Relaxed structures: HfGe4SiN8

A uniaxial stress strained HfGe4SiN8 along [001]. Positive strain is tensile. Indices refer to the conventional cell of the ordered crystal (C2/m). The atoms and the rest of the lattice relaxed, so that the only stress is the imposed one.

HfGe4SiN8 (C2/m), -0.75% uniaxial strain along [001], relaxed in PBEsol (GPAW):
{"group": "C2/m", "cell": {"a": 10.224, "b": 5.875, "c": 5.866, "beta": 124.97}, "sites": [["Ge", "4f", 0.25, 0.25, 0.5], ["Ge", "4i", 0.1216, 0, 0.8823], ["Hf", "2d", 0, 0.5, 0.5], ["N", "4i", 0.235, 0.5, 0.249], ["N", "4i", 0.2485, 0, 0.2693], ["N", "8j", 0.0071, 0.2629, 0.2372], ["Si", "2b", 0, 0.5, 0]]}

HfGe4SiN8 (C2/m), -1.5% uniaxial strain along [001], relaxed in PBEsol (GPAW):
{"group": "C2/m", "cell": {"a": 10.216, "b": 5.876, "c": 5.821, "beta": 124.65}, "sites": [["Ge", "4f", 0.25, 0.25, 0.5], ["Ge", "4i", 0.1213, 0, 0.8817], ["Hf", "2d", 0, 0.5, 0.5], ["N", "4i", 0.2348, 0.5, 0.2482], ["N", "4i", 0.2492, 0, 0.2694], ["N", "8j", 0.0076, 0.262, 0.2377], ["Si", "2b", 0, 0.5, 0]]}

HfGe4SiN8 (C2/m), -2.25% uniaxial strain along [001], relaxed in PBEsol (GPAW):
{"group": "C2/m", "cell": {"a": 10.209, "b": 5.877, "c": 5.777, "beta": 124.33}, "sites": [["Ge", "4f", 0.25, 0.25, 0.5], ["Ge", "4i", 0.121, 0, 0.8811], ["Hf", "2d", 0, 0.5, 0.5], ["N", "4i", 0.2347, 0.5, 0.2473], ["N", "4i", 0.2498, 0, 0.2693], ["N", "8j", 0.0082, 0.2612, 0.2382], ["Si", "2b", 0, 0.5, 0]]}

HfGe4SiN8 (C2/m), -2.25% uniaxial strain along [001], other dimensions held, relaxed in PBEsol (GPAW):
{"group": "C2/m", "cell": {"a": 10.154, "b": 5.874, "c": 5.777, "beta": 124.67}, "sites": [["Ge", "4e", 0.25, 0.25, 0], ["Ge", "4i", 0.121, 0, 0.3616], ["Hf", "2d", 0, 0.5, 0.5], ["N", "4i", 0.235, 0.5, 0.2222], ["N", "4i", 0.2486, 0, 0.2283], ["N", "8j", 0.0078, 0.2617, 0.7777], ["Si", "2b", 0, 0.5, 0]]}
